Relaxed structures: Na2TaNbO6

The crystal structure of Na2TaNbO6 at 12 GPa was changed from Pmm2 to P4/mmm or Fm-3m. The composition was held, and the atoms and the lattice relaxed at 12 GPa within each structure's symmetry.

Na2TaNbO6 (Pmm2), at 12 GPa, relaxed in rSCAN (VASP):
{"group": "Pmm2", "cell": {"a": 3.877, "b": 7.76, "c": 3.925}, "sites": [["Na", "2h", 0.5, 0.2493, 0.4681], ["Nb", "1b", 0, 0.5, 0.9945], ["O", "1a", 0, 0, 0.5192], ["O", "1b", 0, 0.5, 0.5218], ["O", "1c", 0.5, 0, 0.032], ["O", "1d", 0.5, 0.5, 0.0489], ["O", "2g", 0, 0.2488, 0.0392], ["Ta", "1a", 0, 0, 0.9995]]}

Na2TaNbO6 (P4/mmm), at 12 GPa, relaxed in r2SCAN (VASP) (doubtful):
{"group": "P4/mmm", "cell": {"a": 3.881, "c": 7.761}, "sites": [["Na", "2h", 0.5, 0.5, 0.2507], ["Nb", "1b", 0, 0, 0.5], ["O", "2e", 0, 0.5, 0.5], ["O", "2f", 0, 0.5, 0], ["O", "2g", 0, 0, 0.2504], ["Ta", "1a", 0, 0, 0]]}

Na2TaNbO6 (P4/mmm), at 12 GPa, relaxed in PBEsol (VASP):
{"group": "P4/mmm", "cell": {"a": 3.877, "c": 7.753}, "sites": [["Na", "2h", 0.5, 0.5, 0.2525], ["Nb", "1b", 0, 0, 0.5], ["O", "2e", 0, 0.5, 0.5], ["O", "2f", 0, 0.5, 0], ["O", "2g", 0, 0, 0.2506], ["Ta", "1a", 0, 0, 0]]}

Na2TaNbO6 (P4/mmm), at 12 GPa, relaxed in rSCAN (VASP):
{"group": "P4/mmm", "cell": {"a": 3.894, "c": 7.79}, "sites": [["Na", "2h", 0.5, 0.5, 0.2498], ["Nb", "1b", 0, 0, 0.5], ["O", "2e", 0, 0.5, 0.5], ["O", "2f", 0, 0.5, 0], ["O", "2g", 0, 0, 0.2488], ["Ta", "1a", 0, 0, 0]]}

Na2TaNbO6 (Fm-3m), at 12 GPa, relaxed in r2SCAN (VASP) (doubtful):
{"group": "Fm-3m", "cell": {"a": 7.76}, "sites": [["Na", "8c", 0.25, 0.25, 0.25], ["Nb", "4a", 0, 0, 0], ["O", "24e", 0, 0, 0.2497], ["Ta", "4b", 0, 0, 0.5]]}

Na2TaNbO6 (Fm-3m), at 12 GPa, relaxed in rSCAN (VASP):
{"group": "Fm-3m", "cell": {"a": 7.789}, "sites": [["Na", "8c", 0.25, 0.25, 0.25], ["Nb", "4a", 0, 0, 0], ["O", "24e", 0, 0, 0.251], ["Ta", "4b", 0, 0, 0.5]]}
